Relaxed structures: V3Ga2N

In V3Ga2N, one N atom in 4 was replaced by C, F or Cl. All runs used one cell of 24 atoms, in which the atoms and the lattice relaxed.

V3Ga2N (P4132), relaxed in r2SCAN+SOC:
{"group": "P4_132", "cell": {"a": 6.557}, "sites": [["Ga", "8c", 0.0691, 0.0691, 0.0691], ["N", "4a", 0.125, 0.625, 0.875], ["V", "12d", 0.043, 0.875, 0.707]]}

C substituting for N in V3Ga2N (P4132), 1 in 4, relaxed in r2SCAN:
{"group": "R32", "cell": {"a": 9.296, "c": 11.361}, "sites": [["C", "3a", 0, 0, 0], ["Ga", "6c", 0, 0, 0.3051], ["Ga", "18f", 0.0455, 0.5917, 0.398], ["N", "9e", 0, 0.2483, 0.5], ["V", "9d", 0, 0.4178, 0], ["V", "9e", 0, 0.8326, 0.5], ["V", "18f", 0.0559, 0.1961, 0.1126]]}

C substituting for N in V3Ga2N (P4132), 1 in 4, relaxed in PBEsol:
{"group": "R32", "cell": {"a": 9.248, "c": 11.302}, "sites": [["C", "3a", 0, 0, 0], ["Ga", "6c", 0, 0, 0.3057], ["Ga", "18f", 0.045, 0.5908, 0.3978], ["N", "9e", 0, 0.2483, 0.5], ["V", "9d", 0, 0.4174, 0], ["V", "9e", 0, 0.833, 0.5], ["V", "18f", 0.056, 0.1963, 0.1125]]}

C substituting for N in V3Ga2N (P4132), 1 in 4, relaxed in r2SCAN+SOC:
{"group": "R32", "cell": {"a": 9.295, "c": 11.361}, "sites": [["C", "3a", 0, 0, 0], ["Ga", "6c", 0, 0, 0.3052], ["Ga", "18f", 0.0455, 0.5917, 0.398], ["N", "9e", 0, 0.2483, 0.5], ["V", "9d", 0, 0.4178, 0], ["V", "9e", 0, 0.8325, 0.5], ["V", "18f", 0.056, 0.1961, 0.1126]]}

C substituting for N in V3Ga2N (P4132), 1 in 4, relaxed in HSE06:
{"group": "R32", "cell": {"a": 9.256, "c": 11.313}, "sites": [["C", "3a", 0, 0, 0], ["Ga", "6c", 0, 0, 0.3057], ["Ga", "18f", 0.0451, 0.591, 0.3979], ["N", "9e", 0, 0.2483, 0.5], ["V", "9d", 0, 0.4177, 0], ["V", "9e", 0, 0.8326, 0.5], ["V", "18f", 0.0558, 0.1962, 0.1127]]}

F substituting for N in V3Ga2N (P4132), 1 in 4, relaxed in r2SCAN:
{"group": "R32", "cell": {"a": 9.353, "c": 11.422}, "sites": [["F", "3a", 0, 0, 0], ["Ga", "6c", 0, 0, 0.3034], ["Ga", "18f", 0.0408, 0.5874, 0.3971], ["N", "9e", 0, 0.2432, 0.5], ["V", "9d", 0, 0.4228, 0], ["V", "9e", 0, 0.8323, 0.5], ["V", "18f", 0.0555, 0.206, 0.1216]]}

F substituting for N in V3Ga2N (P4132), 1 in 4, relaxed in PBEsol:
{"group": "R32", "cell": {"a": 9.312, "c": 11.337}, "sites": [["F", "3a", 0, 0, 0], ["Ga", "6c", 0, 0, 0.3035], ["Ga", "18f", 0.0411, 0.5873, 0.3968], ["N", "9e", 0, 0.2435, 0.5], ["V", "9d", 0, 0.4221, 0], ["V", "9e", 0, 0.8332, 0.5], ["V", "18f", 0.055, 0.2059, 0.1204]]}

F substituting for N in V3Ga2N (P4132), 1 in 4, relaxed in r2SCAN+SOC:
{"group": "R32", "cell": {"a": 9.352, "c": 11.418}, "sites": [["F", "3a", 0, 0, 0], ["Ga", "6c", 0, 0, 0.3033], ["Ga", "18f", 0.0407, 0.5874, 0.3971], ["N", "9e", 0, 0.2431, 0.5], ["V", "9d", 0, 0.4229, 0], ["V", "9e", 0, 0.8323, 0.5], ["V", "18f", 0.0554, 0.2059, 0.1216]]}

F substituting for N in V3Ga2N (P4132), 1 in 4, relaxed in HSE06:
{"group": "R32", "cell": {"a": 9.327, "c": 11.39}, "sites": [["F", "3a", 0, 0, 0], ["Ga", "6c", 0, 0, 0.3035], ["Ga", "18f", 0.0393, 0.5856, 0.397], ["N", "9e", 0, 0.2409, 0.5], ["V", "9d", 0, 0.424, 0], ["V", "9e", 0, 0.8316, 0.5], ["V", "18f", 0.0556, 0.2079, 0.1238]]}

Cl substituting for N in V3Ga2N (P4132), 1 in 4, relaxed in r2SCAN:
{"group": "R32", "cell": {"a": 9.437, "c": 11.528}, "sites": [["Cl", "3a", 0, 0, 0], ["Ga", "6c", 0, 0, 0.3047], ["Ga", "18f", 0.0444, 0.5911, 0.3974], ["N", "9e", 0, 0.2393, 0.5], ["V", "9d", 0, 0.4198, 0], ["V", "9e", 0, 0.833, 0.5], ["V", "18f", 0.0511, 0.2089, 0.1255]]}

Cl substituting for N in V3Ga2N (P4132), 1 in 4, relaxed in PBEsol:
{"group": "R32", "cell": {"a": 9.385, "c": 11.444}, "sites": [["Cl", "3a", 0, 0, 0], ["Ga", "6c", 0, 0, 0.3052], ["Ga", "18f", 0.0444, 0.5907, 0.3971], ["N", "9e", 0, 0.2397, 0.5], ["V", "9d", 0, 0.4191, 0], ["V", "9e", 0, 0.8336, 0.5], ["V", "18f", 0.0501, 0.208, 0.1241]]}

Cl substituting for N in V3Ga2N (P4132), 1 in 4, relaxed in r2SCAN+SOC:
{"group": "R32", "cell": {"a": 9.435, "c": 11.529}, "sites": [["Cl", "3a", 0, 0, 0], ["Ga", "6c", 0, 0, 0.3048], ["Ga", "18f", 0.0443, 0.5911, 0.3974], ["N", "9e", 0, 0.2392, 0.5], ["V", "9d", 0, 0.4198, 0], ["V", "9e", 0, 0.833, 0.5], ["V", "18f", 0.0509, 0.2088, 0.1257]]}

Cl substituting for N in V3Ga2N (P4132), 1 in 4, relaxed in HSE06:
{"group": "R32", "cell": {"a": 9.398, "c": 11.485}, "sites": [["Cl", "3a", 0, 0, 0], ["Ga", "6c", 0, 0, 0.3045], ["Ga", "18f", 0.0427, 0.5889, 0.3971], ["N", "9e", 0, 0.2376, 0.5], ["V", "9d", 0, 0.4215, 0], ["V", "9e", 0, 0.8319, 0.5], ["V", "18f", 0.0517, 0.211, 0.1266]]}
